Relaxed structures: In8P3As2Sb3

In In8P3As2Sb3, one P atom in 9 (site 1 of 3) was replaced by C, Si or S. All runs used one cell of 48 atoms, in which the atoms and the lattice relaxed.

In8P3As2Sb3 (Cm), relaxed in r2SCAN:
{"group": "Cm", "cell": {"a": 7.587, "b": 4.382, "c": 28.864, "beta": 95.01}, "sites": [["As", "2a", 0.2201, 0.5, 0.1603], ["As", "2a", 0.4674, 0.5, 0.9021], ["In", "2a", 0.0015, 0.5, 0.5046], ["In", "2a", 0.1224, 0, 0.3675], ["In", "2a", 0.1242, 0.5, 0.8725], ["In", "2a", 0.2508, 0.5, 0.2525], ["In", "2a", 0.2522, 0, 0.7568], ["In", "2a", 0.3732, 0.5, 0.6198], ["In", "2a", 0.3769, 0, 0.1306], ["In", "2a", 0.4978, 0.5, 0.9937], ["P", "2a", 0.093, 0, 0.2787], ["P", "2a", 0.0944, 0.5, 0.7832], ["P", "2a", 0.3437, 0.5, 0.5309], ["Sb", "2a", 0.2195, 0, 0.6583], ["Sb", "2a", 0.3441, 0, 0.0322], ["Sb", "2a", 0.4687, 0, 0.4061]]}

In8P3As2Sb3 (Cm), relaxed in r2SCAN+D4:
{"group": "Cm", "cell": {"a": 7.553, "b": 4.369, "c": 28.766, "beta": 94.98}, "sites": [["As", "2a", 0.0325, 0, 0.0979], ["As", "2a", 0.2798, 0, 0.8397], ["In", "2a", 0.0024, 0, 0.0063], ["In", "2a", 0.1231, 0.5, 0.8693], ["In", "2a", 0.127, 0, 0.3803], ["In", "2a", 0.2478, 0.5, 0.2432], ["In", "2a", 0.2492, 0, 0.7474], ["In", "2a", 0.3759, 0, 0.1275], ["In", "2a", 0.3778, 0.5, 0.6325], ["In", "2a", 0.4985, 0, 0.4953], ["P", "2a", 0.1563, 0, 0.4691], ["P", "2a", 0.4056, 0, 0.2169], ["P", "2a", 0.407, 0.5, 0.7213], ["Sb", "2a", 0.0311, 0.5, 0.5938], ["Sb", "2a", 0.1558, 0.5, 0.9677], ["Sb", "2a", 0.2804, 0.5, 0.3416]]}

C substituting for P (site 1 of 3) in In8P3As2Sb3 (Cm), 1 in 9, relaxed in r2SCAN:
48
Lattice="0.0009 7.4982 0.0024 6.5023 3.7499 0.0016 -0.0012 2.4902 -28.8404" pbc="T T T"
In -0.001 2.492 -28.696
In 2.167 6.241 -28.663
In 4.334 9.99 -28.662
As -0.001 2.492 -26.057
As 2.167 6.24 -26.033
As 4.334 9.989 -26.032
In -0.001 4.988 -25.165
In 4.339 4.994 -25.164
In 2.162 8.743 -25.163
P -0.001 4.991 -22.593
P 4.336 4.992 -22.593
P 2.165 8.74 -22.592
In 2.167 3.743 -21.823
In -0.001 7.49 -21.813
In 4.333 7.492 -21.821
Sb 2.167 3.742 -18.984
Sb -0.001 7.49 -18.97
Sb 4.334 7.491 -18.982
In 0.001 2.503 -17.797
In 2.172 6.245 -17.794
In 4.331 9.994 -17.793
P -0.001 2.503 -15.261
P 2.176 6.237 -15.259
P 4.326 9.986 -15.257
In 0 5.007 -14.456
In 4.347 4.987 -14.456
In 2.155 8.736 -14.454
Sb 4.395 4.96 -11.64
Sb 0 5.064 -11.64
Sb 2.107 8.709 -11.639
In 2.168 3.746 -10.516
In 4.335 7.496 -10.515
In 0 7.495 -10.23
P 2.168 3.746 -7.995
C 0 7.495 -8.032
P 4.335 7.495 -7.993
In 0 2.201 -7.428
In 1.911 6.394 -7.426
In 4.592 10.143 -7.425
As 0 2.484 -4.738
As 2.155 6.254 -4.736
As 4.348 10.003 -4.735
In 0 4.996 -3.885
In 4.333 5 -3.886
In 2.17 8.749 -3.885
Sb 0.001 4.988 -1.014
Sb 4.325 5.005 -1.014
Sb 2.178 8.754 -1.014

C substituting for P (site 1 of 3) in In8P3As2Sb3 (Cm), 1 in 9, relaxed in PBEsol:
48
Lattice="0.0005 7.4561 0.0018 6.4623 3.7285 0.0011 -0.0007 2.4783 -28.7101" pbc="T T T"
In -0.001 2.48 -28.571
In 2.154 6.208 -28.534
In 4.307 9.936 -28.533
As -0.001 2.48 -25.943
As 2.154 6.207 -25.916
As 4.307 9.935 -25.915
In -0.001 4.961 -25.047
In 4.313 4.968 -25.046
In 2.147 8.696 -25.046
P -0.001 4.965 -22.487
P 4.31 4.966 -22.487
P 2.151 8.694 -22.486
In 2.154 3.724 -21.723
In 0 7.45 -21.712
In 4.307 7.452 -21.722
Sb 2.154 3.723 -18.9
Sb 0 7.449 -18.885
Sb 4.307 7.451 -18.899
In 0 2.488 -17.711
In 2.16 6.208 -17.708
In 4.304 9.936 -17.707
P 0 2.49 -15.186
P 2.163 6.203 -15.183
P 4.299 9.931 -15.182
In 0 4.98 -14.391
In 4.321 4.96 -14.391
In 2.142 8.687 -14.39
Sb 4.371 4.931 -11.589
Sb 0 5.04 -11.589
Sb 2.091 8.659 -11.588
In 2.154 3.725 -10.464
In 4.308 7.453 -10.463
In 0.001 7.453 -10.182
C 0 7.454 -7.996
P 2.154 3.725 -7.95
P 4.308 7.454 -7.949
In 0 2.188 -7.402
In 1.898 6.359 -7.401
In 4.565 10.087 -7.4
As 0 2.473 -4.727
As 2.145 6.218 -4.725
As 4.318 9.946 -4.725
In 0 4.97 -3.869
In 4.308 4.971 -3.87
In 2.155 8.699 -3.869
Sb 0 4.958 -1.019
Sb 4.297 4.979 -1.02
Sb 2.166 8.707 -1.019

Si substituting for P (site 1 of 3) in In8P3As2Sb3 (Cm), 1 in 9, relaxed in r2SCAN:
48
Lattice="0.0007 7.5585 0.0026 6.5545 3.7799 0.0016 -0.001 2.5094 -28.9647" pbc="T T T"
In 2.184 6.29 -28.76
In 4.369 10.07 -28.759
In -0.001 2.511 -28.739
As -0.001 2.51 -26.108
As 2.184 6.29 -26.123
As 4.37 10.07 -26.122
In -0.001 5.033 -25.259
In 4.365 5.03 -25.259
In 2.188 8.809 -25.258
P -0.001 5.031 -22.687
P 4.367 5.031 -22.686
P 2.186 8.81 -22.685
In 2.183 3.771 -21.929
In -0.001 7.551 -21.935
In 4.369 7.551 -21.928
Sb 2.184 3.771 -19.085
Sb 0 7.551 -19.094
Sb 4.37 7.55 -19.084
In 0 2.514 -17.927
In 2.182 6.299 -17.926
In 4.374 10.078 -17.925
P -0.001 2.503 -15.388
P 2.177 6.296 -15.388
P 4.377 10.075 -15.386
In 0 5.021 -14.603
In 4.359 5.039 -14.602
In 2.195 8.818 -14.601
Sb 0 5.032 -11.782
Sb 4.367 5.036 -11.781
Sb 2.187 8.815 -11.78
In 2.185 3.776 -10.587
In 0 7.555 -10.602
In 4.37 7.555 -10.586
Si 0 7.555 -8.058
P 2.185 3.776 -8.046
P 4.37 7.555 -8.044
In 0 2.501 -7.347
In 2.171 6.304 -7.346
In 4.384 10.084 -7.345
As 0 2.538 -4.651
As 2.203 6.287 -4.65
As 4.352 10.066 -4.648
In 4.382 5.031 -3.817
In 0 5.053 -3.817
In 2.173 8.81 -3.816
Sb 0.001 5.047 -0.946
Sb 4.377 5.036 -0.946
Sb 2.178 8.815 -0.945

Si substituting for P (site 1 of 3) in In8P3As2Sb3 (Cm), 1 in 9, relaxed in PBEsol:
48
Lattice="0.0004 7.5183 0.002 6.5162 3.7595 0.0012 -0.0005 2.4983 -28.8281" pbc="T T T"
In -0.001 2.5 -28.599
In 2.172 6.259 -28.627
In 4.344 10.019 -28.626
As 0 2.499 -25.981
As 2.171 6.259 -26.001
As 4.345 10.018 -26
In 0 5.009 -25.135
In 4.339 5.005 -25.135
In 2.177 8.764 -25.134
P 0 5.006 -22.575
P 4.342 5.006 -22.575
P 2.174 8.765 -22.574
In 2.171 3.753 -21.823
In 0 7.513 -21.83
In 4.345 7.512 -21.822
Sb 2.171 3.752 -18.996
Sb 0 7.513 -19.006
Sb 4.345 7.512 -18.995
In 0 2.498 -17.837
In 2.169 6.264 -17.838
In 4.349 10.023 -17.837
P 0 2.491 -15.309
P 2.164 6.264 -15.31
P 4.352 10.023 -15.309
In 0 4.995 -14.538
In 4.333 5.013 -14.538
In 2.183 8.772 -14.537
Sb 0 5.007 -11.73
Sb 4.343 5.009 -11.729
Sb 2.173 8.768 -11.728
In 0 7.515 -10.551
In 2.172 3.756 -10.537
In 4.344 7.515 -10.536
P 2.172 3.756 -8.006
Si 0 7.516 -8.014
P 4.344 7.516 -8.005
In 0 2.494 -7.319
In 2.164 6.268 -7.318
In 4.353 10.028 -7.317
As 0 2.527 -4.637
As 2.191 6.253 -4.636
As 4.326 10.013 -4.635
In 0 5.028 -3.8
In 4.358 5.004 -3.8
In 2.159 8.763 -3.799
Sb 0 5.023 -0.95
Sb 4.353 5.008 -0.949
Sb 2.164 8.767 -0.948

S substituting for P (site 1 of 3) in In8P3As2Sb3 (Cm), 1 in 9, relaxed in r2SCAN:
48
Lattice="0 7.6361 0.0006 6.612 3.818 0.0003 0 2.5432 -28.5957" pbc="T T T"
In 0 2.543 -28.419
In 2.204 6.361 -28.409
In 4.408 10.18 -28.409
As 0 2.544 -25.79
As 2.204 6.362 -25.784
As 4.408 10.18 -25.783
In 0 5.088 -24.938
In 4.409 5.089 -24.939
In 2.203 8.907 -24.938
P 0 5.089 -22.375
P 4.408 5.09 -22.375
P 2.204 8.908 -22.374
In 2.204 3.817 -21.664
In 0 7.635 -21.661
In 4.408 7.635 -21.664
Sb 2.204 3.816 -18.822
Sb 0 7.634 -18.818
Sb 4.408 7.634 -18.822
In 0 2.544 -17.745
In 2.205 6.36 -17.744
In 4.407 10.179 -17.744
P 0 2.548 -15.173
P 2.207 6.361 -15.173
P 4.405 10.179 -15.173
In 0 5.097 -14.487
In 4.414 5.087 -14.487
In 2.198 8.905 -14.487
Sb 0 5.086 -11.617
Sb 4.405 5.092 -11.617
Sb 2.207 8.91 -11.617
In 2.204 3.817 -10.555
In 0 7.634 -10.571
In 4.408 7.635 -10.555
P 2.204 3.818 -7.993
P 4.408 7.636 -7.993
S 0 7.634 -7.947
In 0 2.638 -7.175
In 2.286 6.315 -7.175
In 4.326 10.133 -7.174
As 0 2.526 -4.552
As 2.187 6.373 -4.552
As 4.425 10.191 -4.552
In 0 5.074 -3.723
In 4.394 5.099 -3.723
In 2.218 8.917 -3.723
Sb 0 5.088 -0.905
Sb 4.405 5.093 -0.906
Sb 2.207 8.911 -0.905

S substituting for P (site 1 of 3) in In8P3As2Sb3 (Cm), 1 in 9, relaxed in PBEsol:
48
Lattice="0 7.5954 0.0015 6.5768 3.7977 0.0008 -0.0001 2.5264 -28.4483" pbc="T T T"
In 0 2.527 -28.271
In 2.192 6.324 -28.258
In 4.384 10.122 -28.257
As 0 2.528 -25.653
As 2.192 6.325 -25.644
As 4.384 10.123 -25.643
In 0 5.058 -24.805
In 4.386 5.06 -24.806
In 2.19 8.857 -24.805
P 0 5.059 -22.251
P 4.385 5.06 -22.251
P 2.191 8.858 -22.251
In 2.192 3.794 -21.553
In 4.384 7.592 -21.553
In 0 7.591 -21.549
Sb 2.192 3.795 -18.728
Sb 0 7.592 -18.722
Sb 4.384 7.592 -18.727
In 0 2.53 -17.651
In 2.194 6.325 -17.65
In 4.383 10.123 -17.649
P 0 2.533 -15.094
P 2.195 6.325 -15.093
P 4.381 10.123 -15.092
In 0 5.068 -14.416
In 4.391 5.057 -14.415
In 2.186 8.855 -14.415
Sb 0 5.059 -11.565
Sb 4.382 5.063 -11.565
Sb 2.194 8.861 -11.564
In 2.192 3.796 -10.503
In 0 7.593 -10.51
In 4.384 7.594 -10.502
P 2.192 3.796 -7.956
P 4.385 7.594 -7.955
S 0 7.592 -7.903
In 0 2.618 -7.144
In 2.27 6.282 -7.143
In 4.307 10.08 -7.142
As 0 2.509 -4.527
As 2.174 6.339 -4.526
As 4.403 10.137 -4.525
In 0 5.043 -3.704
In 4.368 5.072 -3.704
In 2.209 8.869 -3.703
Sb 0 5.06 -0.901
Sb 4.381 5.066 -0.901
Sb 2.195 8.864 -0.901

S substituting for P (site 1 of 3) in In8P3As2Sb3 (Cm), 1 in 9, relaxed in r2SCAN+D4:
48
Lattice="0 7.6084 0.0008 6.5881 3.8042 0.0004 0 2.5333 -28.4918" pbc="T T T"
In 0 2.534 -28.315
In 2.196 6.338 -28.304
In 4.392 10.142 -28.304
As 0 2.534 -25.695
As 2.196 6.338 -25.687
As 4.392 10.142 -25.687
In 0 5.069 -24.847
In 4.394 5.07 -24.847
In 2.195 8.875 -24.847
P 0 5.07 -22.291
P 4.393 5.071 -22.291
P 2.195 8.875 -22.29
In 2.196 3.802 -21.586
In 0 7.606 -21.583
In 4.392 7.607 -21.586
Sb 2.196 3.802 -18.755
Sb 0 7.606 -18.751
Sb 4.392 7.607 -18.755
In 0 2.535 -17.679
In 2.197 6.337 -17.678
In 4.391 10.142 -17.678
P 0 2.538 -15.116
P 2.199 6.338 -15.115
P 4.389 10.142 -15.115
In 0 5.078 -14.435
In 4.398 5.068 -14.435
In 2.19 8.872 -14.435
Sb 0 5.068 -11.578
Sb 4.389 5.073 -11.577
Sb 2.199 8.877 -11.577
In 2.196 3.803 -10.516
In 0 7.607 -10.53
In 4.392 7.607 -10.516
P 2.196 3.803 -7.963
P 4.392 7.608 -7.963
S 0 7.606 -7.915
In 0 2.626 -7.152
In 2.276 6.293 -7.151
In 4.312 10.097 -7.15
As 0 2.515 -4.537
As 2.179 6.35 -4.536
As 4.41 10.154 -4.536
In 0 5.054 -3.711
In 4.377 5.08 -3.711
In 2.211 8.884 -3.711
Sb 0 5.069 -0.904
Sb 4.389 5.074 -0.904
Sb 2.199 8.879 -0.904

S substituting for P (site 1 of 3) in In8P3As2Sb3 (Cm), 1 in 9, relaxed in HSE06:
48
Lattice="0 7.6262 0 6.6051 3.8131 0 0 2.542 -28.603" pbc="T T T"
In 0 2.542 -28.431
In 2.202 6.355 -28.421
In 4.403 10.168 -28.421
As 0 2.542 -25.797
As 2.202 6.355 -25.79
As 4.403 10.168 -25.79
In 0 5.083 -24.947
In 4.405 5.085 -24.947
In 2.2 8.898 -24.947
P 0 5.084 -22.381
P 4.404 5.084 -22.381
P 2.201 8.897 -22.381
In 2.202 3.813 -21.654
In 0 7.626 -21.653
In 4.403 7.627 -21.654
Sb 2.202 3.813 -18.819
Sb 0 7.626 -18.816
Sb 4.403 7.626 -18.819
In 0 2.543 -17.744
In 2.203 6.355 -17.744
In 4.403 10.168 -17.744
P 0 2.544 -15.179
P 2.204 6.354 -15.178
P 4.401 10.167 -15.178
In 0 5.089 -14.469
In 4.407 5.082 -14.469
In 2.198 8.895 -14.469
Sb 0 5.074 -11.614
Sb 4.395 5.089 -11.614
Sb 2.21 8.902 -11.614
In 0 7.626 -10.585
In 2.202 3.813 -10.542
In 4.403 7.626 -10.542
P 2.202 3.813 -7.992
S 0 7.626 -7.982
P 4.403 7.626 -7.992
In 0 2.623 -7.209
In 2.271 6.315 -7.209
In 4.334 10.128 -7.209
As 0 2.524 -4.57
As 2.186 6.364 -4.57
As 4.419 10.177 -4.57
In 0 5.069 -3.724
In 4.391 5.091 -3.724
In 2.214 8.904 -3.724
Sb 0 5.08 -0.904
Sb 4.401 5.086 -0.904
Sb 2.205 8.899 -0.904
